Relaxed structures: ScIrCoSn

Films of ScIrCoSn with (110) faces were cut to different thicknesses. Each has the bulk's composition, and bare surfaces. The in-plane lattice was held at the bulk's, and all atoms relaxed.

The (110) surface of ScIrCoSn (F-43m), 4.4 Å film, spin-polarized, relaxed in r2SCAN:
8
Lattice="6.3518 0 0 0 4.4914 0 0 0 15.224" pbc="T T F"
Sc 3.137 2.246 6.347
Sn 0.006 2.246 6.381
Ir 1.412 0 6.776
Co 4.972 0 6.765
Ir 4.588 2.246 8.448
Co 1.796 2.246 8.459
Sn 3.182 0 8.843
Sc 6.313 0 8.877

The (110) surface of ScIrCoSn (F-43m), 4.4 Å film, spin-polarized, relaxed in PBEsol:
8
Lattice="6.2906 0 0 0 4.4482 0 0 0 15.224" pbc="T T F"
Sc 3.072 2.224 6.339
Sn 6.254 2.224 6.345
Ir 1.379 0 6.772
Co 5.022 0 6.855
Co 1.876 2.224 8.369
Ir 4.524 2.224 8.452
Sn 3.109 0 8.879
Sc 6.217 0 8.885

The (110) surface of ScIrCoSn (F-43m), 6.7 Å film, spin-polarized, relaxed in r2SCAN:
12
Lattice="6.3518 0 0 0 4.4914 0 0 0 17.448" pbc="T T F"
Sc 3.153 2.246 6.444
Sn 6.336 2.246 6.363
Ir 1.519 0 6.628
Co 4.877 0 6.622
Sc 0.014 0 8.724
Sn 3.195 0 8.724
Co 1.589 2.246 8.724
Ir 4.719 2.246 8.724
Ir 1.519 0 10.82
Co 4.877 0 10.826
Sc 3.153 2.246 11.004
Sn 6.336 2.246 11.085

The (110) surface of ScIrCoSn (F-43m), 6.7 Å film, spin-polarized, relaxed in PBEsol:
12
Lattice="6.2906 0 0 0 4.4482 0 0 0 17.448" pbc="T T F"
Sn 6.252 2.224 6.344
Sc 3.123 2.224 6.465
Ir 1.472 0 6.649
Co 4.866 0 6.727
Sc 0.009 0 8.724
Sn 3.147 0 8.724
Co 1.616 2.224 8.724
Ir 4.692 2.224 8.724
Co 4.866 0 10.721
Ir 1.472 0 10.799
Sc 3.123 2.224 10.983
Sn 6.252 2.224 11.104

The (110) surface of ScIrCoSn (F-43m), 8.9 Å film, spin-polarized, relaxed in r2SCAN:
16
Lattice="6.3518 0 0 0 4.4914 0 0 0 19.6721" pbc="T T F"
Sn 6.337 2.246 6.325
Sc 3.138 2.246 6.43
Ir 1.481 0 6.64
Co 4.898 0 6.648
Co 1.581 2.246 8.65
Sn 3.183 0 8.71
Ir 4.768 2.246 8.654
Sc 0.02 0 8.779
Sc 3.196 2.246 10.893
Ir 1.593 0 11.018
Co 4.757 0 11.022
Sn 0.007 2.246 10.962
Co 1.722 2.246 13.024
Ir 4.657 2.246 13.032
Sc 6.314 0 13.242
Sn 3.161 0 13.347

The (110) surface of ScIrCoSn (F-43m), 8.9 Å film, spin-polarized, relaxed in PBEsol:
16
Lattice="6.2906 0 0 0 4.4482 0 0 0 19.6721" pbc="T T F"
Sn 6.246 2.224 6.31
Sc 3.108 2.224 6.456
Ir 1.425 0 6.689
Co 4.911 0 6.771
Sn 3.147 0 8.709
Co 1.582 2.224 8.661
Ir 4.731 2.224 8.663
Sc 0.012 0 8.812
Sc 3.157 2.224 10.86
Ir 1.586 0 11.009
Co 4.727 0 11.011
Sn 0.001 2.224 10.963
Co 1.766 2.224 12.901
Ir 4.571 2.224 12.983
Sc 6.253 0 13.216
Sn 3.101 0 13.362
